Relaxed structures: Hf3N2

One point defect at a time was put into Hf3N2: Hf vacancy (3-fold site); Hf interstitial; C interstitial. The perfect cell has 35 atoms. Its lattice was held, and the atoms relaxed.

A neutral Hf vacancy (3-fold site) in Hf3N2 (R-3m), 35-atom cell, relaxed in PBE (VASP):
{"group": "R3", "cell": {"a": 8.515, "c": 23.334}, "sites": [["Hf", "3a", 0, 0, 0.0768], ["Hf", "3a", 0, 0, 0.8574], ["Hf", "9b", 0.0471, 0.8106, 0.7466], ["Hf", "9b", 0.0477, 0.8141, 0.5256], ["Hf", "9b", 0.0552, 0.8143, 0.302], ["Hf", "9b", 0.136, 0.4261, 0.6347], ["Hf", "9b", 0.1426, 0.4286, 0.0786], ["Hf", "9b", 0.1473, 0.4286, 0.8557], ["N", "3a", 0, 0, 0.2466], ["N", "3a", 0, 0, 0.4696], ["N", "9b", 0.0446, 0.8061, 0.9133], ["N", "9b", 0.0491, 0.8088, 0.1347], ["N", "9b", 0.1348, 0.4191, 0.2442], ["N", "9b", 0.1403, 0.4252, 0.469]]}

A neutral Hf interstitial in Hf3N2 (R-3m), 35-atom cell, relaxed in PBE (VASP):
{"group": "R-3", "cell": {"a": 8.515, "c": 23.334}, "sites": [["Hf", "3a", 0, 0, 0], ["Hf", "3b", 0, 0, 0.5], ["Hf", "6c", 0, 0, 0.2799], ["Hf", "18f", 0.0438, 0.8057, 0.3866], ["Hf", "18f", 0.051, 0.8147, 0.1651], ["Hf", "18f", 0.0538, 0.7819, 0.9384], ["N", "6c", 0, 0, 0.1052], ["N", "18f", 0.0424, 0.8072, 0.7801], ["N", "18f", 0.044, 0.8143, 0.5541]]}

A neutral C interstitial in Hf3N2 (R-3m), 35-atom cell, relaxed in PBE (VASP):
{"group": "R-3", "cell": {"a": 8.515, "c": 23.334}, "sites": [["C", "3a", 0, 0, 0], ["Hf", "3b", 0, 0, 0.5], ["Hf", "6c", 0, 0, 0.2792], ["Hf", "18f", 0.0466, 0.8078, 0.1679], ["Hf", "18f", 0.047, 0.8127, 0.9445], ["Hf", "18f", 0.0487, 0.8105, 0.3877], ["N", "6c", 0, 0, 0.1156], ["N", "18f", 0.0462, 0.809, 0.7781], ["N", "18f", 0.0488, 0.8115, 0.5549]]}
